Relaxed structures: GeSi15

One point defect at a time was put into GeSi15: Si vacancy (site 8 of 15); Si vacancy (site 12 of 15); Ge interstitial. The perfect cell has 48 atoms. Its lattice was held, and the atoms relaxed.

A neutral Si vacancy (site 8 of 15) in GeSi15 (Cm), 48-atom cell, relaxed in r2SCAN:
47
Lattice="-8.8235 5.788 0.0148 8.8235 5.788 -0.0148 -0.859 -5.788 -9.9149" pbc="T T T"
Si 3.338 -1.929 -9.261
Si -5.436 0.014 -9.202
Si 3.387 1.915 -9.216
Si -1.23 -1.929 -8.974
Si -0.852 1.908 -8.759
Si -0.852 5.81 -8.759
Si 1.204 -1.929 -8.286
Si 1.383 1.921 -8.061
Si -7.44 0.009 -8.046
Si 7.055 1.937 -7.656
Si -1.716 3.859 -7.673
Si -1.768 -0.008 -7.642
Si -4.087 3.859 -7.286
Si -4.104 0.041 -7.217
Si 4.719 1.889 -7.232
Si 1.609 -0.063 -6.843
Si -7.215 1.993 -6.828
Si 1.666 3.859 -6.773
Si 3.891 -0.053 -6.116
Si -4.933 1.982 -6.101
Si 3.931 3.859 -6.141
Si -0.368 3.859 -5.651
Si -0.378 -0.012 -5.638
Si -0.378 7.729 -5.638
Si -0.515 -1.929 -4.311
Si -0.525 1.943 -4.325
Si -0.525 5.774 -4.325
Si 4.088 3.859 -3.811
Si -4.671 1.995 -3.735
Si -4.671 5.722 -3.735
Si 6.327 3.859 -3.137
Si -2.399 2.039 -2.942
Si -2.399 5.678 -2.942
Si 3.251 1.91 -2.731
Si 3.251 5.808 -2.731
Si -5.602 3.859 -2.62
Si 0.913 2.015 -2.427
Si 0.913 5.703 -2.427
Si -7.963 3.859 -2.292
Si 6.609 5.786 -1.83
Si -2.215 7.719 -1.815
Si -1.979 3.859 -1.371
Si 0.04 0.081 -1.204
Si 0.04 7.636 -1.204
Ge 4.543 5.789 -0.653
Ge -4.254 3.859 -0.574
Ge -4.281 7.716 -0.638

A neutral Si vacancy (site 8 of 15) in GeSi15 (Cm), 48-atom cell, relaxed in PBEsol:
47
Lattice="-8.8036 5.7787 0.0192 8.8036 5.7787 -0.0192 -0.8521 -5.7787 -9.8896" pbc="T T T"
Si 3.335 -1.926 -9.233
Si -5.407 0.009 -9.175
Si 3.396 1.917 -9.194
Si -1.226 -1.926 -8.984
Si -0.855 1.901 -8.743
Si -0.855 5.803 -8.743
Si 1.187 -1.926 -8.279
Si -7.423 0.006 -8.023
Si 1.38 1.921 -8.043
Si -1.708 3.852 -7.661
Si -1.753 -0.016 -7.627
Si 7.051 1.942 -7.646
Si -4.07 3.852 -7.265
Si -4.085 0.042 -7.193
Si 4.718 1.884 -7.212
Si 1.619 -0.071 -6.838
Si -7.185 1.997 -6.818
Si 1.672 3.852 -6.753
Si 3.891 -0.055 -6.1
Si -4.913 1.981 -6.081
Si 3.936 3.852 -6.126
Si -0.373 -0.01 -5.626
Si -0.377 3.852 -5.641
Si -0.373 7.715 -5.626
Si -0.499 -1.926 -4.296
Si -0.513 1.938 -4.312
Si -0.513 5.766 -4.312
Si 4.066 3.852 -3.795
Si -4.674 1.989 -3.715
Si -4.674 5.716 -3.715
Si 6.309 3.852 -3.137
Si -2.4 2.047 -2.936
Si -2.4 5.658 -2.936
Si 3.219 1.909 -2.72
Si 3.219 5.796 -2.72
Si -5.595 3.852 -2.604
Si 0.877 2.09 -2.377
Si 0.877 5.615 -2.377
Si -7.949 3.852 -2.267
Si 6.599 5.782 -1.835
Si -2.205 7.702 -1.816
Si -1.901 3.852 -1.371
Si 0.05 0.101 -1.209
Si 0.05 7.604 -1.209
Ge 4.525 5.779 -0.659
Ge -4.207 3.852 -0.586
Ge -4.278 7.704 -0.639

A neutral Si vacancy (site 12 of 15) in GeSi15 (Cm), 48-atom cell, spin-polarized, relaxed in r2SCAN:
47
Lattice="-8.8235 5.788 0.0148 8.8235 5.788 -0.0148 -0.859 -5.788 -9.9149" pbc="T T T"
Si 3.422 -1.929 -9.253
Si -5.497 -0.061 -9.095
Si 3.327 1.991 -9.109
Si -0.828 -1.929 -8.761
Si -0.805 1.932 -8.764
Si -0.805 5.785 -8.764
Si 1.414 -1.929 -8.102
Si 1.346 2.063 -7.816
Si 1.346 5.654 -7.816
Si -1.712 3.859 -7.716
Si -1.659 0.008 -7.621
Si 7.164 1.921 -7.636
Si -4.019 0.006 -7.218
Si 4.805 1.923 -7.233
Si -4.048 3.859 -7.247
Si 1.676 -0.002 -6.752
Si -7.148 1.931 -6.737
Si 3.936 -0.006 -6.129
Si -4.888 1.935 -6.114
Si 4.065 3.859 -6.131
Si -0.053 3.859 -5.981
Si -0.335 -0.01 -5.593
Si -0.335 7.727 -5.593
Si -0.478 2.018 -4.427
Si -0.478 5.7 -4.427
Si -0.596 -1.929 -4.284
Si -4.783 1.944 -3.778
Si 3.98 3.859 -3.79
Si -4.783 5.773 -3.778
Si -2.502 1.976 -3.194
Si -2.502 5.742 -3.194
Si 6.237 3.859 -3.093
Si 3.164 1.912 -2.692
Si -5.662 3.859 -2.665
Si 3.164 5.805 -2.692
Si 0.811 1.938 -2.366
Si 0.811 5.779 -2.366
Si -8.023 3.859 -2.304
Si 6.543 5.842 -1.854
Si -2.273 3.859 -1.83
Si -2.281 7.664 -1.84
Si -0.01 0.022 -1.207
Si -0.013 3.859 -1.204
Si -0.01 7.696 -1.207
Ge -4.315 3.859 -0.6
Ge 4.482 5.851 -0.616
Ge -4.341 7.654 -0.601

A neutral Si vacancy (site 12 of 15) in GeSi15 (Cm), 48-atom cell, spin-polarized, relaxed in PBEsol:
47
Lattice="-8.8036 5.7787 0.0192 8.8036 5.7787 -0.0192 -0.8521 -5.7787 -9.8896" pbc="T T T"
Si 3.421 -1.926 -9.237
Si -5.478 -0.048 -9.072
Si 3.326 1.974 -9.091
Si -0.818 -1.926 -8.734
Si -0.765 1.942 -8.716
Si -0.765 5.763 -8.716
Si 1.419 -1.926 -8.075
Si 1.388 2.163 -7.726
Si -1.716 3.852 -7.692
Si 1.388 5.542 -7.726
Si -1.634 0.008 -7.59
Si 7.17 1.918 -7.609
Si -3.999 0.001 -7.208
Si 4.805 1.925 -7.227
Si -4.041 3.852 -7.229
Si 1.692 0.026 -6.742
Si -7.111 1.901 -6.723
Si 3.865 3.852 -6.221
Si 3.946 0 -6.118
Si -4.858 1.926 -6.099
Si -0.07 3.852 -5.951
Si -0.315 -0.008 -5.573
Si -0.315 7.712 -5.573
Si -0.477 2.018 -4.41
Si -0.477 5.687 -4.41
Si -0.58 -1.926 -4.267
Si 3.938 3.852 -3.851
Si -4.777 1.94 -3.764
Si -4.777 5.765 -3.764
Si -2.497 1.972 -3.182
Si -2.497 5.733 -3.182
Si 6.201 3.852 -3.127
Si 3.152 1.921 -2.705
Si -5.644 3.852 -2.651
Si 3.152 5.784 -2.705
Si 0.805 1.93 -2.358
Si 0.805 5.775 -2.358
Si -8 3.852 -2.285
Si 6.527 5.822 -1.862
Si -2.259 3.852 -1.819
Si -2.277 7.662 -1.843
Si -0.004 0.015 -1.189
Si 0 3.852 -1.198
Si -0.004 7.689 -1.189
Ge -4.301 3.852 -0.591
Ge 4.459 5.838 -0.634
Ge -4.344 7.646 -0.614

A neutral Ge interstitial in GeSi15 (Cm), 48-atom cell, relaxed in r2SCAN:
49
Lattice="-8.8235 5.788 0.0148 8.8235 5.788 -0.0148 -0.859 -5.788 -9.9149" pbc="T T T"
Si 3.476 -1.929 -9.209
Si -5.382 -0.015 -9.196
Si 3.442 1.945 -9.211
Si -0.814 -1.929 -8.729
Si -0.811 1.917 -8.734
Si -0.811 5.8 -8.734
Si 1.43 -1.929 -8.067
Si 1.435 1.929 -8.061
Si -7.388 0.001 -8.047
Si -1.654 -0.004 -7.601
Si 7.169 1.933 -7.616
Si -1.654 3.859 -7.597
Si -4.011 0.004 -7.224
Si 4.812 1.925 -7.239
Si -4.019 3.859 -7.167
Si 1.694 -0.002 -6.776
Si -7.13 1.931 -6.761
Si 1.711 3.859 -6.772
Si 3.942 0.011 -6.12
Si -4.881 1.918 -6.105
Si 3.971 3.859 -6.135
Si -0.304 0.003 -5.595
Si -0.279 3.859 -5.591
Si -0.304 7.714 -5.595
Si -0.537 -1.929 -4.301
Si -0.535 1.934 -4.309
Si -0.535 5.783 -4.309
Si -4.821 1.935 -3.769
Si 4.024 3.859 -3.789
Si -4.821 5.782 -3.769
Si -2.558 2.022 -3.177
Si 6.282 3.859 -3.15
Si -2.558 5.696 -3.177
Si 3.157 1.936 -2.705
Si -5.678 3.859 -2.668
Si 3.157 5.781 -2.705
Si 0.808 1.953 -2.313
Si -8.034 3.859 -2.279
Si 0.808 5.764 -2.313
Si 6.548 5.869 -1.946
Si -2.276 7.637 -1.931
Si -2.266 3.859 -1.812
Si -0.028 0.019 -1.191
Si -0.02 3.859 -1.17
Si -0.028 7.699 -1.191
Ge 4.504 5.815 -0.658
Ge -4.308 3.859 -0.634
Ge -4.32 7.691 -0.643
Ge -1.984 9.647 -0.311

A neutral Ge interstitial in GeSi15 (Cm), 48-atom cell, relaxed in PBEsol:
49
Lattice="-8.8036 5.7787 0.0192 8.8036 5.7787 -0.0192 -0.8521 -5.7787 -9.8896" pbc="T T T"
Si 3.465 -1.926 -9.182
Si -5.367 -0.015 -9.164
Si 3.437 1.941 -9.183
Si -0.814 -1.926 -8.704
Si -0.817 1.916 -8.713
Si -0.817 5.789 -8.713
Si 1.424 -1.926 -8.04
Si -7.377 -0.001 -8.023
Si 1.427 1.927 -8.042
Si -1.645 -0.003 -7.58
Si 7.159 1.93 -7.599
Si -1.64 3.852 -7.568
Si -3.996 0.002 -7.204
Si 4.807 1.924 -7.223
Si -4.003 3.852 -7.152
Si 1.696 0.001 -6.761
Si 1.717 3.852 -6.76
Si -7.107 1.925 -6.741
Si 3.943 0.013 -6.112
Si -4.861 1.913 -6.093
Si 3.973 3.852 -6.124
Si -0.301 0.001 -5.582
Si -0.268 3.852 -5.575
Si -0.301 7.704 -5.582
Si -0.537 -1.926 -4.289
Si -0.53 1.929 -4.298
Si -0.53 5.776 -4.298
Si -4.818 1.934 -3.758
Si 4.012 3.852 -3.781
Si -4.818 5.771 -3.758
Si -2.556 2.031 -3.177
Si -2.556 5.674 -3.177
Si 6.265 3.852 -3.14
Si 3.154 1.934 -2.698
Si -5.67 3.852 -2.657
Si 3.154 5.771 -2.698
Si 0.808 1.951 -2.31
Si -8.025 3.852 -2.268
Si 0.808 5.754 -2.31
Si 6.538 5.87 -1.954
Si -2.265 7.614 -1.935
Si -2.255 3.852 -1.797
Si -0.024 0.024 -1.19
Si -0.01 3.852 -1.166
Si -0.024 7.681 -1.19
Ge 4.503 5.804 -0.657
Ge -4.304 3.852 -0.631
Ge -4.3 7.679 -0.637
Ge -1.965 9.631 -0.294
